Monoclinic Li2ThGeSe2S2 from first principles

This crystal was modelled from Li2ThSnSe4 (P2/m) by replacing Sn by Ge, then replacing 50% of the Se by S in an ordered pattern.

Method
HSE06: hybrid DFT (our DFT code), gave the structure
r2SCAN: meta-GGA DFT (our DFT code), relaxed for itself
PET-MAD-S 1.6: machine-learned potential, relaxed for itself

Computing times, on virtual CPUs of a shared AMD EPYC server
Method | k-points | One run
HSE06 (our DFT code) | 4×6×4 | 64 s on 2 CPUs
r2SCAN (our DFT code) | 4×6×4 | 40 s on 1 CPU
revTPSS (VASP) | 4×6×4 | not given
TASK (VASP) | 4×6×4 | not given
DD-r2SCANH (our DFT code) | 2×3×2 | 53 s on 1 CPU
PET-MAD-S 1.6 | n/a | under 1 s on 1 CPU
One run is the wall time to compute the 8-atom cell from scratch, at fixed geometry with those k-points, plus any analysis of its bands, orbitals and charges, which differs between methods. One run of DD-r2SCANH (our DFT code) leaves out the run for its permittivity.

A machine-learned potential finds that this structure, once disturbed, distorts and gains at least 16 meV per atom. Spin-orbit coupling is left out of the properties listed below, though the crystal holds Th. The formation energy's elemental references include the S8 molecule.

Structure
The crystal is monoclinic (P2/m). Its primitive cell in fractional coordinates:
a, b, c = 6.634, 4.089, 6.94 Å; α, β, γ = 90°, 108.99°, 90°
Li 0 0 0
Li 0 0.5 0.5
Se 0.2327 0 0.7427
Se 0.7673 0 0.2573
S 0.2657 0.5 0.2568
S 0.7343 0.5 0.7432
Ge 0.5 0 0.5
Th 0.5 0.5 0

Properties
Property | HSE06 | r2SCAN | PET-MAD-S 1.6
Band gap (eV) | 1.40 | 1.21 | n/a
Formation energy (eV/atom) | −1.297 | −1.346 | −1.390
Volume per atom (Å³) | 22.25 | 22.47 | 22.23
Bulk modulus (GPa) | n/a | n/a | 42
Harmonic-mean electron mass (m_e) | n/a | 0.698 | n/a
Harmonic-mean hole mass (m_e) | n/a | 0.35 | n/a

In HSE06 the gap is indirect. LDA in the program VASP disagrees on the band gap, giving 0.58 eV. PBEsol in our DFT code disagrees on the band gap, giving 0.73 eV.

Stability
At 0 K, HSE06 finds it unstable, with imaginary vibration at the zone centre (down to 145i cm⁻¹).